ScIrFeGa (F-43m)

ScIrFeGa was built from ScIrCoGa (F-43m) by replacing Co by Fe.

Method
Structure relaxed by r2SCAN in our DFT code. Relaxed separately: the hybrid HSE06 (our DFT code) and PBEsol (our DFT code).

Computing times, on virtual CPUs of a shared AMD EPYC server
Method | k-points | One run
r2SCAN (our DFT code) | 10×10×10 | 36 s on 1 CPU
r2SCAN (VASP) | 10×10×10 | not given
PBEsol (our DFT code) | 10×10×10 | 26 s on 1 CPU
r2SCAN+SOC (VASP) | 10×10×10 | not given
r2SCAN (our DFT code, second run) | 10×10×10 | 31 s on 1 CPU
HSE06 (our DFT code) | 8×8×8 | 40 s on 6 CPUs
RPA@PBEsol (VASP) | n/a | not given
PBEsol+DMFT (w2dynamics) | 16×16×16 | not given
One run is the wall time to compute the 4-atom cell from scratch, at fixed geometry with those k-points, plus any analysis of its bands, orbitals and charges, which differs between methods. The RPA's time for a cell covers about twenty starts of its program, on the primitive cell and several k-meshes, which count as one run. DMFT's k-points and times are for primitive cells, which can have fewer atoms, and one run covers its bands and all the iterations of its loop.

r2SCAN tends to overstate a metal's moments. HSE06 tends to make a metal's bands too wide and its moments too large, so a GGA is often nearer to measurement. The density of states is a broadened average over interpolated bands, and can be 20% or more from the value at the Fermi level itself. Bulk ScIrFeGa was computed with parallel spins. At its relaxed geometry under PBEsol, the lower of two antiparallel starts ends within 15 meV per magnetic atom, so the true order is left open. That test may not hold for r2SCAN, which finds much larger moments.

Properties
Property | Method and value
Formation energy (eV/atom) | r2SCAN gives −0.419, HSE06 gives −0.423, PBEsol gives −0.477
Spin moment per atom (μB) | r2SCAN gives 0.54, HSE06 gives 0.62, PBEsol gives 0.21
Volume per atom (Å³) | r2SCAN gives 14.89, HSE06 gives 15.22, PBEsol gives 14.01
Bulk modulus (GPa) | PBEsol gives 184
Density of states at E_F (states/eV per atom) | r2SCAN gives 1.51, HSE06 gives 1.01, PBEsol gives 1.09
Shear modulus (GPa) | PBEsol gives 77

It has no band gap in r2SCAN, and the states at the Fermi level are mainly Fe d. It has none in HSE06 either. Dynamical mean-field theory (PBEsol+DMFT in w2dynamics; U = 6.6 eV and J = 0.82 eV on Fe d) describes the paramagnet at 600 K. Such results depend on U and J. The paramagnet is a metal whose quasiparticles are damped, so its mass enhancement is rough. It has a mass enhancement of 2.1 and unscreened d moments of up to 1.3 μB.

Stability
At 0 K, r2SCAN finds it unstable, with imaginary vibration at the zone centre (down to 84i cm⁻¹), though r2SCAN in the program VASP finds no imaginary vibration at the zone centre. The RPA's numerical error is about 5 meV per atom in a crystal with a clear gap and 15 in one without (40 in a magnetic metal), or at times three times that, so it doesn't resolve smaller differences. Its formation energies count from magnetic elements whose own energies can be 0.1 to 0.2 eV per atom off. In RPA@PBEsol (VASP), at the r2SCAN geometry and so with some strain energy, this crystal's formation energy from the elements is −0.508 eV/atom.

Structure
The crystal is cubic (F-43m). Its primitive cell in extended XYZ format, in Å:
4
Lattice="0 3.0998 3.0998 3.0998 0 3.0998 3.0998 3.0998 0" pbc="T T T"
Sc 0 0 0
Fe 4.65 4.65 4.65
Ga 3.1 3.1 3.1
Ir 1.55 1.55 1.55